Relaxed structures: Ir3Si2

Biaxial strain was applied to Ir3Si2 in the (0001) plane. Positive strain is tensile. The atoms and the rest of the lattice relaxed, so that the only stress is the imposed one.

Ir3Si2 (P-3m1), relaxed in r2SCAN (VASP):
{"group": "P-3m1", "cell": {"a": 3.985, "c": 5.155}, "sites": [["Ir", "1a", 0, 0, 0], ["Ir", "2d", "1/3", "2/3", 0.3271], ["Si", "2d", "1/3", "2/3", 0.7956]]}

Ir3Si2 (P-3m1), relaxed in PBEsol (Quantum ESPRESSO):
{"group": "P-3m1", "cell": {"a": 3.974, "c": 5.122}, "sites": [["Ir", "1a", 0, 0, 0], ["Ir", "2d", "1/3", "2/3", 0.3271], ["Si", "2d", "1/3", "2/3", 0.7975]]}

Ir3Si2 (P-3m1), relaxed in LDA (VASP):
{"group": "P-3m1", "cell": {"a": 3.965, "c": 5.122}, "sites": [["Ir", "1a", 0, 0, 0], ["Ir", "2d", "1/3", "2/3", 0.3272], ["Si", "2d", "1/3", "2/3", 0.7963]]}

Ir3Si2 (P-3m1), relaxed in vdW-DF3-opt1 (Quantum ESPRESSO):
{"group": "P-3m1", "cell": {"a": 3.982, "c": 5.182}, "sites": [["Ir", "1a", 0, 0, 0], ["Ir", "2d", "1/3", "2/3", 0.3276], ["Si", "2d", "1/3", "2/3", 0.7937]]}

Ir3Si2 (P-3m1), -2% biaxial strain in the (0001) plane, relaxed in r2SCAN (VASP):
{"group": "P-3m1", "cell": {"a": 3.905, "c": 5.314}, "sites": [["Ir", "1a", 0, 0, 0], ["Ir", "2d", "1/3", "2/3", 0.3321], ["Si", "2d", "1/3", "2/3", 0.7897]]}

Ir3Si2 (P-3m1), -2% biaxial strain in the (0001) plane, relaxed in PBEsol (Quantum ESPRESSO):
{"group": "P-3m1", "cell": {"a": 3.895, "c": 5.274}, "sites": [["Ir", "1a", 0, 0, 0], ["Ir", "2d", "1/3", "2/3", 0.3321], ["Si", "2d", "1/3", "2/3", 0.7922]]}

Ir3Si2 (P-3m1), -2% biaxial strain in the (0001) plane, relaxed in LDA (VASP):
{"group": "P-3m1", "cell": {"a": 3.886, "c": 5.28}, "sites": [["Ir", "1a", 0, 0, 0], ["Ir", "2d", "1/3", "2/3", 0.3325], ["Si", "2d", "1/3", "2/3", 0.791]]}

Ir3Si2 (P-3m1), -2% biaxial strain in the (0001) plane, relaxed in vdW-DF3-opt1 (Quantum ESPRESSO):
{"group": "P-3m1", "cell": {"a": 3.902, "c": 5.348}, "sites": [["Ir", "1a", 0, 0, 0], ["Ir", "2d", "1/3", "2/3", 0.3332], ["Si", "2d", "1/3", "2/3", 0.7886]]}

Ir3Si2 (P-3m1), -1% biaxial strain in the (0001) plane, relaxed in r2SCAN (VASP):
{"group": "P-3m1", "cell": {"a": 3.945, "c": 5.23}, "sites": [["Ir", "1a", 0, 0, 0], ["Ir", "2d", "1/3", "2/3", 0.3294], ["Si", "2d", "1/3", "2/3", 0.7927]]}

Ir3Si2 (P-3m1), -1% biaxial strain in the (0001) plane, relaxed in PBEsol (Quantum ESPRESSO):
{"group": "P-3m1", "cell": {"a": 3.935, "c": 5.194}, "sites": [["Ir", "1a", 0, 0, 0], ["Ir", "2d", "1/3", "2/3", 0.3295], ["Si", "2d", "1/3", "2/3", 0.7948]]}

Ir3Si2 (P-3m1), -1% biaxial strain in the (0001) plane, relaxed in LDA (VASP):
{"group": "P-3m1", "cell": {"a": 3.925, "c": 5.197}, "sites": [["Ir", "1a", 0, 0, 0], ["Ir", "2d", "1/3", "2/3", 0.3297], ["Si", "2d", "1/3", "2/3", 0.7936]]}

Ir3Si2 (P-3m1), -1% biaxial strain in the (0001) plane, relaxed in vdW-DF3-opt1 (Quantum ESPRESSO):
{"group": "P-3m1", "cell": {"a": 3.942, "c": 5.259}, "sites": [["Ir", "1a", 0, 0, 0], ["Ir", "2d", "1/3", "2/3", 0.3302], ["Si", "2d", "1/3", "2/3", 0.7911]]}

Ir3Si2 (P-3m1), +1% biaxial strain in the (0001) plane, relaxed in r2SCAN (VASP):
{"group": "P-3m1", "cell": {"a": 4.025, "c": 5.086}, "sites": [["Ir", "1a", 0, 0, 0], ["Ir", "2d", "1/3", "2/3", 0.3249], ["Si", "2d", "1/3", "2/3", 0.7985]]}

Ir3Si2 (P-3m1), +1% biaxial strain in the (0001) plane, relaxed in PBEsol (Quantum ESPRESSO):
{"group": "P-3m1", "cell": {"a": 4.014, "c": 5.058}, "sites": [["Ir", "1a", 0, 0, 0], ["Ir", "2d", "1/3", "2/3", 0.325], ["Si", "2d", "1/3", "2/3", 0.8001]]}

Ir3Si2 (P-3m1), +1% biaxial strain in the (0001) plane, relaxed in LDA (VASP):
{"group": "P-3m1", "cell": {"a": 4.005, "c": 5.056}, "sites": [["Ir", "1a", 0, 0, 0], ["Ir", "2d", "1/3", "2/3", 0.325], ["Si", "2d", "1/3", "2/3", 0.7989]]}

Ir3Si2 (P-3m1), +1% biaxial strain in the (0001) plane, relaxed in vdW-DF3-opt1 (Quantum ESPRESSO):
{"group": "P-3m1", "cell": {"a": 4.022, "c": 5.111}, "sites": [["Ir", "1a", 0, 0, 0], ["Ir", "2d", "1/3", "2/3", 0.3251], ["Si", "2d", "1/3", "2/3", 0.7965]]}

Ir3Si2 (P-3m1), +2% biaxial strain in the (0001) plane, relaxed in r2SCAN (VASP):
{"group": "P-3m1", "cell": {"a": 4.065, "c": 5.027}, "sites": [["Ir", "1a", 0, 0, 0], ["Ir", "2d", "1/3", "2/3", 0.323], ["Si", "2d", "1/3", "2/3", 0.801]]}

Ir3Si2 (P-3m1), +2% biaxial strain in the (0001) plane, relaxed in PBEsol (Quantum ESPRESSO):
{"group": "P-3m1", "cell": {"a": 4.054, "c": 5.001}, "sites": [["Ir", "1a", 0, 0, 0], ["Ir", "2d", "1/3", "2/3", 0.3232], ["Si", "2d", "1/3", "2/3", 0.8023]]}

Ir3Si2 (P-3m1), +2% biaxial strain in the (0001) plane, relaxed in LDA (VASP):
{"group": "P-3m1", "cell": {"a": 4.044, "c": 4.999}, "sites": [["Ir", "1a", 0, 0, 0], ["Ir", "2d", "1/3", "2/3", 0.3231], ["Si", "2d", "1/3", "2/3", 0.8012]]}

Ir3Si2 (P-3m1), +2% biaxial strain in the (0001) plane, relaxed in vdW-DF3-opt1 (Quantum ESPRESSO):
{"group": "P-3m1", "cell": {"a": 4.061, "c": 5.049}, "sites": [["Ir", "1a", 0, 0, 0], ["Ir", "2d", "1/3", "2/3", 0.323], ["Si", "2d", "1/3", "2/3", 0.7989]]}

Ir3Si2 (P-3m1), +2% biaxial strain in the (0001) plane, other dimensions held, relaxed in r2SCAN (VASP):
{"group": "P-3m1", "cell": {"a": 4.065, "c": 5.154}, "sites": [["Ir", "1a", 0, 0, 0], ["Ir", "2d", "1/3", "2/3", 0.3237], ["Si", "2d", "1/3", "2/3", 0.7949]]}

Ir3Si2 (P-3m1), +2% biaxial strain in the (0001) plane, other dimensions held, relaxed in PBEsol (Quantum ESPRESSO):
{"group": "P-3m1", "cell": {"a": 4.054, "c": 5.122}, "sites": [["Ir", "1a", 0, 0, 0], ["Ir", "2d", "1/3", "2/3", 0.3238], ["Si", "2d", "1/3", "2/3", 0.7969]]}

Ir3Si2 (P-3m1), +2% biaxial strain in the (0001) plane, other dimensions held, relaxed in LDA (VASP):
{"group": "P-3m1", "cell": {"a": 4.044, "c": 5.123}, "sites": [["Ir", "1a", 0, 0, 0], ["Ir", "2d", "1/3", "2/3", 0.3237], ["Si", "2d", "1/3", "2/3", 0.7956]]}

Ir3Si2 (P-3m1), +2% biaxial strain in the (0001) plane, other dimensions held, relaxed in vdW-DF3-opt1 (Quantum ESPRESSO):
{"group": "P-3m1", "cell": {"a": 4.061, "c": 5.182}, "sites": [["Ir", "1a", 0, 0, 0], ["Ir", "2d", "1/3", "2/3", 0.3241], ["Si", "2d", "1/3", "2/3", 0.7928]]}
